Tetragonal TaPd5Al4 from first principles

The starting structure is a calculated one from the Alexandria database (agm006051128).

Our DFT code relaxed the cell in r2SCAN, with our DFT code's soft PAW datasets, plane waves to 500 eV, Gaussian smearing of 0.1 eV. That geometry also served for the hybrid HSE06 (our DFT code). A copy was also relaxed with PBEsol (our DFT code) and the machine-learned potential PET-OMat-S.

Computing times, on virtual CPUs of a shared Intel Xeon server
Method | k-points | One run
r2SCAN (our DFT code) | 11×11×2 | 2.1 min on 2 CPUs
r2SCAN (VASP) | 11×11×2 | not given
PBEsol (our DFT code) | 11×11×2 | 94 s on 2 CPUs
HSE06 (our DFT code) | 10×10×2 | 3.4 min on 4 CPUs
PET-OMat-S | n/a | under 1 s on 1 CPU
One run is the wall time to compute the 10-atom cell from scratch, at fixed geometry with those k-points, plus any analysis of its bands, orbitals and charges, which differs between methods.

HSE06 tends to make a metal's bands too wide and its moments too large, so a GGA is often nearer to measurement. The density of states is a broadened average over interpolated bands, and can be 20% or more from the value at the Fermi level itself.

Formation energy (eV/atom): r2SCAN gives −0.760, PBEsol gives −0.767, PET-OMat-S gives −0.743
Volume per atom (Å³): r2SCAN gives 14.56, PBEsol gives 14.41, PET-OMat-S gives 14.91
Bulk modulus (GPa): PBEsol gives 183, PET-OMat-S gives 157
Density of states at E_F (states/eV per atom): r2SCAN gives 0.42, HSE06 gives 0.34, PBEsol gives 0.44
Shear modulus (GPa): PBEsol gives 66, PET-OMat-S gives 45
Debye temperature from elasticity (K): PBEsol gives 364, PET-OMat-S gives 303
Highest phonon at Γ (cm⁻¹): PBEsol gives 326, PET-OMat-S gives 293

It has no band gap in r2SCAN. It has none in HSE06 either. The force field EAM has no result, as it relaxes the parent to another structure.

At 0 K, PBEsol finds no imaginary vibration at the zone centre.

The crystal is tetragonal, P4/mmm (No. 123), with a = 2.969 Å, c = 16.525 Å. Its sites are Al 2g (0, 0, 0.2107), 2g (0, 0, 0.4038); Pd 1d (1/2, 1/2, 1/2), 2h (1/2, 1/2, 0.1179), 2h (1/2, 1/2, 0.3072); Ta 1a (0, 0, 0).